Relaxed structures: In3AlN4

In In3AlN4, one N atom in 16 (site 3 of 4) was replaced by O or Si. All runs used one cell of 32 atoms, in which the atoms and the lattice relaxed.

O substituting for N (site 3 of 4) in In3AlN4 (Cm), 1 in 16, relaxed in PBEsol:
32
Lattice="0 -6.8346 0 2.8249 3.4173 -5.2469 9.8377 -3.4173 5.2575" pbc="T T T"
O 3.046 -1.709 -4.287
N 3.032 1.709 -4.198
In 4.919 -1.709 -2.968
In 4.866 1.709 -3.019
N 5.077 -3.431 -1.737
N 5.077 0.013 -1.737
N 7.665 -5.126 -1.369
N 1.321 -3.418 -1.362
N 7.653 -1.709 -1.373
N 1.321 0.001 -1.362
Al 6.784 -3.423 -0.848
Al 6.784 0.005 -0.848
In 9.663 -5.126 -0.485
In 3.33 -3.412 -0.476
In 9.659 -1.709 -0.482
In 3.33 -0.005 -0.476
N 9.872 -6.83 0.745
N 3.507 -5.126 0.741
N 9.872 -3.422 0.745
N 3.53 -1.709 0.745
N 6.533 -6.833 1.055
N 6.533 -3.419 1.055
In 5.4 -5.126 1.727
In 5.405 -1.709 1.732
In 11.715 -6.865 1.758
In 11.715 -3.387 1.758
In 8.359 -6.83 2.224
In 8.359 -3.422 2.224
N 8.588 -8.543 3.497
N 8.58 -5.126 3.501
Al 10.28 -8.543 4.347
Al 10.266 -5.126 4.389

Si substituting for N (site 3 of 4) in In3AlN4 (Cm), 1 in 16, spin-polarized, relaxed in PBEsol:
32
Lattice="0 -6.8493 0 2.8409 3.4246 -5.3173 10.0209 -3.4246 5.3962" pbc="T T T"
N 3.036 1.712 -4.269
Si 3.29 -1.712 -4.15
In 4.881 1.712 -3.029
In 5.269 -1.712 -2.733
N 5.208 -3.53 -1.618
N 5.208 0.105 -1.618
N 1.33 -3.43 -1.411
N 7.735 -1.712 -1.388
N 1.33 0.005 -1.411
N 7.859 -5.137 -1.342
Al 6.914 -3.48 -0.788
Al 6.914 0.055 -0.788
In 9.874 -5.137 -0.453
In 9.757 -1.712 -0.505
In 3.361 -3.449 -0.449
In 3.361 0.024 -0.449
N 9.94 -6.879 0.758
N 3.654 -5.137 0.812
N 9.94 -3.395 0.758
N 3.545 -1.712 0.777
N 6.64 -6.867 1.117
N 6.64 -3.407 1.117
In 11.768 -6.936 1.832
In 5.53 -5.137 1.751
In 11.768 -3.338 1.832
In 5.447 -1.712 1.777
In 8.454 -6.827 2.262
In 8.454 -3.447 2.262
N 8.708 -8.562 3.485
N 8.721 -5.137 3.582
Al 10.442 -8.562 4.224
Al 10.432 -5.137 4.498
